AuScGa2 (Fm-3m)

AuScGa2 was derived from AuCuZn2 (Fm-3m) by replacing Cu by Sc, then replacing Zn by Ga.

Method
VASP relaxed the cell in PBE, with PBE PAW potentials (Sc_sv, Ga_d, Au), a 450 eV cutoff, Gaussian smearing of 0.1 eV. A copy was also relaxed with the machine-learned potential PET-MAD-S 1.6 and r2SCAN (GPAW).

Computing times, on virtual CPUs of a shared server
Method | k-points | One run
PBE (VASP) | 9×9×9 | not given
r2SCAN (GPAW) | 9×9×9 | 2.3 min on 2 CPUs
PET-MAD-S 1.6 | n/a | under 1 s on 1 CPU
One run is the wall time to compute the 4-atom cell from scratch, at fixed geometry with those k-points, plus any analysis of its bands, orbitals and charges, which differs between methods.

A machine-learned potential finds that this structure, once disturbed, distorts and gains at least 122 meV per atom.

Structure
The crystal is cubic (Fm-3m). Its primitive cell in fractional coordinates:
a, b, c = 4.664, 4.664, 4.664 Å; α, β, γ = 60°, 60°, 60°
Sc 0.5 0.5 0.5
Ga 0.75 0.75 0.75
Ga 0.25 0.25 0.25
Au 0 0 0

Properties
Property | PBE | PET-MAD-S 1.6 | r2SCAN
Formation energy (eV/atom) | −0.397 | −0.349 | n/a
Volume per atom (Å³) | 17.94 | 17.22 | 17.43
Highest TO phonon at Γ (cm⁻¹) | 197 | 212 | n/a

It has no band gap in PBE.

Stability
At 0 K, PBE finds it unstable against strain, though PBE in the program GPAW finds no imaginary vibration at the zone centre.